Computed properties of Sn2Ge2RuP4 (P1)

This crystal was modelled from Ge4RuP4 (P1) by replacing 50% of the Ge by Sn in an ordered pattern.

Our DFT code relaxed the cell in HSE06, with our DFT code's soft PAW datasets, plane waves to 420 eV, Gaussian smearing of 0.02 eV, and energies, forces and stresses corrected to twice the k-points along each axis by r2SCAN's change. A copy was also relaxed with r2SCAN (our DFT code) and the machine-learned potential PET-MAD-S 1.6.

Computing times, on virtual CPUs of a shared AMD EPYC server
Method | k-points | One run
HSE06 (our DFT code) | 4×3×3 | 1.8 min on 1 CPU
r2SCAN (our DFT code) | 6×5×4 | 1.7 min on 1 CPU
LAK (VASP) | 6×5×4 | not given
HSE12s (our DFT code) | 4×3×3 | 1.9 min on 1 CPU
PET-MAD-S 1.6 | n/a | under 1 s on 1 CPU
One run is the wall time to compute the 9-atom cell from scratch, at fixed geometry with those k-points, plus any analysis of its bands, orbitals and charges, which differs between methods. Semilocal runs correct the energies, forces and stresses of HSE06 (our DFT code) and HSE12s (our DFT code) for a coarse k-mesh, and a single run's time leaves them out.

The formation energy's elemental references include orthorhombic P. The HSE06 k-mesh is coarse, which can put its gap about 0.05 eV off.

data_Sn2Ge2RuP4
_symmetry_space_group_name_H-M 'P1'
_symmetry_Int_Tables_number 1
_cell_length_a 5.196
_cell_length_b 6.004
_cell_length_c 6.498
_cell_angle_alpha 86.02
_cell_angle_beta 68.87
_cell_angle_gamma 71.4
loop_
_atom_site_label
_atom_site_fract_x
_atom_site_fract_y
_atom_site_fract_z
P1 0.1454 0.9923 0.3069
P2 0.3324 0.1871 0.7731
P3 0.6597 0.3945 0.1148
P4 0.7574 0.6464 0.553
Sn1 0.2428 0.3314 0.4259
Sn2 0.3471 0.5774 0.8844
Ge1 0.6615 0.7738 0.2217
Ge2 0.8389 0.9626 0.6869
Ru1 0.9896 0.0014 0.0035

Property | HSE06 | r2SCAN | PET-MAD-S 1.6
Band gap (eV) | 1.40 | 0.79 | n/a
Formation energy (eV/atom) | −0.226 | −0.185 | −0.210
Volume per atom (Å³) | 19.89 | 20.11 | 20.15
Bulk modulus (GPa) | n/a | n/a | 96
Harmonic-mean electron mass (m_e) | n/a | 0.211 | n/a

At 0 K, HSE06 finds no imaginary vibration at the zone centre. Its HSE06 energy of mixing from Ge4RuP4 and Sn4RuP4 in the P1 structure is +38 meV/atom.